MnNiSb2S6 (C2)

This crystal was modelled from MnNiP2S6 (C2; itself made from NiPS3 by substitution) by replacing P by Sb.

rev-vdW-DF2: plane-wave DFT (VASP), gave the structure
r2SCAN+rVV10: meta-GGA DFT (VASP), at the rev-vdW-DF2 geometry

Computing times, on virtual CPUs of a shared server
Method | k-points | One run
rev-vdW-DF2 (VASP) | 6×6×5 | 3.2 min on 16 CPUs
r2SCAN+rVV10 (VASP) | 6×6×5 | 18 min on 12 CPUs
One run is the wall time to compute the 10-atom cell from scratch, at fixed geometry with those k-points, plus any analysis of its bands, orbitals and charges, which differs between methods.

The density of states is a broadened average over interpolated bands, and can be 20% or more from the value at the Fermi level itself. The formation energy's elemental references include antiferromagnetic fcc Mn and the S8 molecule. Bulk MnNiSb2S6 was computed with one antiparallel order, which can lower its symmetry. At its relaxed geometry under rev-vdW-DF2, the parallel order ends within 15 meV per magnetic atom, so the true order is left open.

The crystal is monoclinic (C2). Its primitive cell in JSON:
{"lattice_angstrom": [[3.1817, -5.3899, -0.0215], [3.1817, 5.3899, -0.0215], [-2.1536, 0.0, 5.9548]], "species": ["Sb", "Sb", "S", "S", "S", "S", "S", "S", "Mn", "Ni"], "fractional": [[0.0917, 0.0924, 0.2473], [0.9076, 0.9083, 0.7527], [0.0823, 0.4996, 0.2299], [0.5004, 0.9177, 0.7701], [0.3422, 0.3406, 0.7822], [0.6594, 0.6578, 0.2178], [0.4996, 0.084, 0.2267], [0.916, 0.5004, 0.7733], [0.3304, 0.6696, 0.0], [0.6704, 0.3296, 0.0]]}

Property | rev-vdW-DF2 | r2SCAN+rVV10
Formation energy (eV/atom) | −0.329 | n/a
Spin moment per atom (μB) | 0.25 | 0.27
Volume per atom (Å³) | 20.37 | n/a
Density of states at E_F (states/eV per atom) | 0.50 | 0.30

It has no band gap in rev-vdW-DF2, and the states at the Fermi level are mainly S p, Mn d and Ni d. Local-orbital LDA in the program SIESTA has no result, as its relaxation didn't settle in 14 steps.